Relaxed structures: Ag2InGaS4

In Ag2InGaS4, every S atom was replaced by Se or Te. Each began in the structure of Ag2InGaS4, and the atoms and the lattice relaxed within its symmetry.

Ag2InGaS4 (I-4), relaxed in r2SCAN:
{"group": "I-4", "cell": {"a": 5.823, "c": 10.874}, "sites": [["Ag", "2a", 0, 0, 0], ["Ag", "2d", 0, 0.5, 0.75], ["Ga", "2c", 0, 0.5, 0.25], ["In", "2b", 0, 0, 0.5], ["S", "8g", 0.2245, 0.2653, 0.3684]]}

Ag2InGaSe4 (I-4), relaxed in r2SCAN:
{"group": "I-4", "cell": {"a": 6.078, "c": 11.456}, "sites": [["Ag", "2a", 0, 0, 0], ["Ag", "2d", 0, 0.5, 0.75], ["Ga", "2c", 0, 0.5, 0.25], ["In", "2b", 0, 0, 0.5], ["Se", "8g", 0.2305, 0.2642, 0.3689]]}

Ag2InGaTe4 (I-4), relaxed in r2SCAN:
{"group": "I-4", "cell": {"a": 6.438, "c": 12.5}, "sites": [["Ag", "2a", 0, 0, 0], ["Ag", "2d", 0, 0.5, 0.75], ["Ga", "2c", 0, 0.5, 0.25], ["In", "2b", 0, 0, 0.5], ["Te", "8g", 0.2373, 0.7418, 0.1303]]}

Ag2InGaSe4 (I-4), held on the lattice of Ag2InGaS4, relaxed in r2SCAN:
{"group": "I-4", "cell": {"a": 5.823, "c": 10.874}, "sites": [["Ag", "2a", 0, 0, 0], ["Ag", "2d", 0, 0.5, 0.75], ["Ga", "2c", 0, 0.5, 0.25], ["In", "2b", 0, 0, 0.5], ["Se", "8g", 0.2357, 0.7359, 0.1315]]}

Ag2InGaSe4 (I-4), held on the lattice of Ag2InGaS4, relaxed in PBEsol:
{"group": "I-4", "cell": {"a": 5.722, "c": 10.934}, "sites": [["Ag", "2a", 0, 0, 0], ["Ag", "2d", 0, 0.5, 0.75], ["Ga", "2c", 0, 0.5, 0.25], ["In", "2b", 0, 0, 0.5], ["Se", "8g", 0.236, 0.7409, 0.1314]]}
